Co2ZrV2 (I4/mmm)

This crystal was built from Co2ZrSi2 (I4/mmm) by replacing Si by V.

The geometry is from PBEsol (VASP, 500 eV cutoff) under symmetry constraints. Values from the machine-learned potential PET-OMat-S follow a separate relaxation.

Computing times, on virtual CPUs of a shared server
Method | k-points | One run
PBEsol (VASP) | 9×9×9 | not given
r2SCAN (GPAW) | 9×9×9 | 30 min on 2 CPUs
PET-OMat-S | n/a | under 1 s on 1 CPU
One run is the wall time to compute the 5-atom cell from scratch, at fixed geometry with those k-points, plus any analysis of its bands, orbitals and charges, which differs between methods.

The properties listed below are for a state with no moment on Co. The plasma energy is the unscreened one, from the bands' slopes on the Fermi surface, which was sampled on a fine grid of its own, and not on the k-mesh. It is not the plasmon's energy, which is shifted by transitions between bands. Among metals that have been measured, Drude fits to optical data mostly come within 10% of such values for simple and noble metals. They are up to about 40% lower for transition metals and their compounds, and lower still for strongly correlated ones. The mean over directions is a root mean square. The product ρλ of resistivity and mean free path follows from the Fermi surface alone, which was sampled on a fine grid of its own, and not on the k-mesh. It assumes one mean free path λ for all electrons, and gives neither ρ nor λ by itself. The smaller it is, the less resistivity a thin film's or wire's surfaces add. As a guide to real films it is rough: among metals that have been measured, fits to resistivity against thickness match it for some, and are larger for most, at times tenfold. The mean over directions is a harmonic one, and can be far from the value in any one direction: here the values in the basal plane and along c differ by a factor of up to 1.7.

{"space_group": "I4/mmm (No. 139)", "abc_angstrom": [3.806, 3.806, 9.841], "angles": [90, 90, 90], "sites": [["V", "4e", 0, 0, 0.3738], ["Co", "4d", 0, 0.5, 0.25], ["Zr", "2a", 0, 0, 0]]}

Formation energy (eV/atom): PBEsol gives 0.044, PET-OMat-S gives 0.038
Volume per atom (Å³): PBEsol gives 14.26, PET-OMat-S gives 14.78
Drude plasma energy (mean over directions), in eV: PBEsol gives 2.29
Resistivity times mean free path, ρλ (mean over directions), in 10⁻¹⁶ Ω m²: PBEsol gives 27.6

It has no band gap in PBEsol, and the states at the Fermi level are mainly V d and Co d. With a finer grid through the Fermi surface, PBEsol gives a Drude plasma energy (mean over directions) of 2.35 eV.

At 0 K, PBEsol finds no imaginary vibration at the zone centre, though PET-OMat-S finds it unstable, with imaginary vibration in a supercell of 40 atoms (down to 38i cm⁻¹). In PBEsol it is unstable against its elements.